Relaxed structures: Sn2GeSi2

In Sn2GeSi2, every Sn atom was replaced by C or Pb. Each began in the structure of Sn2GeSi2, and the atoms and the lattice relaxed within its symmetry.

C2GeSi2 (R-3m), unstable to distortion according to a learned potential, relaxed in r2SCAN:
{"group": "R-3m", "cell": {"a": 3.355, "c": 42.322}, "sites": [["C", "6c", 0, 0, 0.3277], ["C", "6c", 0, 0, 0.4815], ["Ge", "6c", 0, 0, 0.1315], ["Si", "6c", 0, 0, 0.0752], ["Si", "6c", 0, 0, 0.2836]]}

C2GeSi2 (R-3m), unstable to distortion according to a learned potential, relaxed in PBEsol:
{"group": "R-3m", "cell": {"a": 3.28, "c": 42.971}, "sites": [["C", "6c", 0, 0, 0.328], ["C", "6c", 0, 0, 0.4819], ["Ge", "6c", 0, 0, 0.1319], ["Si", "6c", 0, 0, 0.0764], ["Si", "6c", 0, 0, 0.2844]]}

Pb2GeSi2 (R-3m), unstable to distortion according to a learned potential, relaxed in PBEsol:
{"group": "R-3m", "cell": {"a": 3.689, "c": 68.102}, "sites": [["Ge", "6c", 0, 0, 0.1106], ["Pb", "6c", 0, 0, 0.3113], ["Pb", "6c", 0, 0, 0.4721], ["Si", "6c", 0, 0, 0.0754], ["Si", "6c", 0, 0, 0.2706]]}

Pb2GeSi2 (R-3m), held on the lattice of Sn2GeSi2, relaxed in r2SCAN:
{"group": "R-3m", "cell": {"a": 4.182, "c": 51.923}, "sites": [["Ge", "6c", 0, 0, 0.12], ["Pb", "6c", 0, 0, 0.3192], ["Pb", "6c", 0, 0, 0.4724], ["Si", "6c", 0, 0, 0.0749], ["Si", "6c", 0, 0, 0.2691]]}

Pb2GeSi2 (R-3m), held on the lattice of Sn2GeSi2, relaxed in PBEsol:
{"group": "R-3m", "cell": {"a": 4.157, "c": 51.92}, "sites": [["Ge", "6c", 0, 0, 0.1196], ["Pb", "6c", 0, 0, 0.3185], ["Pb", "6c", 0, 0, 0.4724], ["Si", "6c", 0, 0, 0.0745], ["Si", "6c", 0, 0, 0.2682]]}
